Monoclinic Zn6SeSTe4 from first principles

Zn6SeSTe4 was built from Zn3SeTe2 (I-4m2; itself made from ZnTe by substitution) by rearranging the Se and Te atoms into a pattern of space group C222, then replacing 50% of the Se by S in an ordered pattern.

The geometry is from PBEsol (VASP, 450 eV cutoff) under symmetry constraints. Single-point runs followed with the hybrid HSE06@PBE (GPAW). Values from the machine-learned potential PET-MAD-S 1.6 follow a separate relaxation.

Computing times, on virtual CPUs of a shared server
Method | k-points | One run
PBEsol (VASP) | 4×4×4 | not given
GLLB-SC (GPAW) | 4×4×4 | 2 min on 6 CPUs
HSE06@PBE (GPAW) | 2×2×2 | 4.2 min on 2 CPUs
PET-MAD-S 1.6 | n/a | under 1 s on 1 CPU
One run is the wall time to compute the 12-atom cell from scratch, at fixed geometry with those k-points, plus any analysis of its bands, orbitals and charges, which differs between methods.

Spin-orbit coupling is left out of the properties listed below, though the crystal holds Te. The formation energy's elemental references include the S8 molecule.

data_Zn6SeSTe4
_symmetry_space_group_name_H-M 'C2'
_symmetry_Int_Tables_number 5
_cell_length_a 5.89
_cell_length_b 17.613
_cell_length_c 5.879
_cell_angle_alpha 90
_cell_angle_beta 90.01
_cell_angle_gamma 90
loop_
_atom_site_label
_atom_site_fract_x
_atom_site_fract_y
_atom_site_fract_z
Zn1 0.2394 0.4123 0.2536
Zn2 0.2675 0.0906 0.2663
Zn3 0.2573 0.247 0.7198
Te1 0 0.0007 0.5
Te2 0 0.5022 0
S1 0 0.6684 0.5
Te3 0 0.1694 0
Se1 0 0.3309 0.5
Te4 0 0.8286 0

Property | Method and value
Band gap (eV) | PBEsol gives 1.03, HSE06@PBE gives 1.99
Formation energy (eV/atom) | PBEsol gives −0.482, PET-MAD-S 1.6 gives −0.680
Volume per atom (Å³) | PBEsol gives 25.41, PET-MAD-S 1.6 gives 25.89
Bulk modulus (GPa) | PET-MAD-S 1.6 gives 52

In PBEsol the gap is direct in this ordered cell; the valence edge is mainly Te p; the conduction edge is mainly Zn s and Te s. The force field Stillinger-Weber disagrees on the bulk modulus, giving 74 GPa.

At 0 K, PET-MAD-S 1.6 finds no imaginary vibration in a supercell of 48 atoms.